Crystal record: Mg2MnWO6 (P21/c)

This crystal was built from Ca2MnWO6 (P21/c) by replacing Ca by Mg.

Structure relaxed by PBEsol in the program VASP. Also run on that structure: the hybrid HSE06 (VASP). Relaxed separately: the machine-learned potential PET-OMat-S.

Computing times, on virtual CPUs of a shared AMD EPYC server
Method | k-points | One run
PBEsol (VASP) | 5×4×3 | not given
r2SCAN (VASP) | 5×4×3 | not given
HSE06 (VASP) | 3×2×2 | not given
PET-OMat-S | n/a | under 1 s on 1 CPU
PBEsol+DMFT (w2dynamics) | 8×6×4 | 22 min on 8 CPUs
One run is the wall time to compute the 20-atom cell from scratch, at fixed geometry with those k-points, plus any analysis of its bands, orbitals and charges, which differs between methods. DMFT's k-points and times are for primitive cells, which can have fewer atoms, and one run covers its bands and all the iterations of its loop.

Spin-orbit coupling is left out of the properties listed below, though the crystal holds W. The formation energy's elemental references include antiferromagnetic fcc Mn. The spins were started parallel, and another order may lie lower.

The crystal is monoclinic (P21/c). Its primitive cell in POSCAR format:
Mg2MnWO6
1.0
5.1071 0 -0.001
0 5.3047 0
-5.0694 0 7.7013
O Mg Mn W
12 4 2 2
Direct
0.1316 0.6769 0.9488
0.8684 0.3231 0.0512
0.8684 0.1769 0.5512
0.1316 0.8231 0.4488
0.241 0.1989 0.9082
0.759 0.8011 0.0918
0.759 0.6989 0.5918
0.241 0.3011 0.4082
0.4027 0.587 0.7697
0.5973 0.413 0.2303
0.5973 0.087 0.7303
0.4027 0.913 0.2697
0.2246 0.5498 0.2322
0.7754 0.4502 0.7678
0.7754 0.0498 0.2678
0.2246 0.9502 0.7322
0 0.5 0.5
0 0 0
0.5 0.5 0
0.5 0 0.5

At 0 K, PET-OMat-S finds it unstable, with imaginary vibration at the zone centre (down to 26i cm⁻¹).

Property | Method and value
Band gap (eV) | PBEsol gives 0.00, HSE06 gives 1.54
Formation energy (eV/atom) | PBEsol gives −2.285
Spin moment per atom (μB) | PBEsol gives 0.50, HSE06 gives 0.50
Volume per atom (Å³) | PBEsol gives 10.43, PET-OMat-S gives 11.18
Bulk modulus (GPa) | PET-OMat-S gives 131

It has no band gap in PBEsol. Dynamical mean-field theory (PBEsol+DMFT in w2dynamics; U = 6.8 eV and J = 0.76 eV on Mn d; a static U of 8 eV on O p) describes the paramagnet at 600 K. Such results depend on U and J, and a gap is typically 0.6 eV off. The paramagnet is an insulator, whose states are 54% Mn d just below the gap and 1% just above. It has a gap of about 1.7 eV and unscreened d moments of up to 4.7 μB.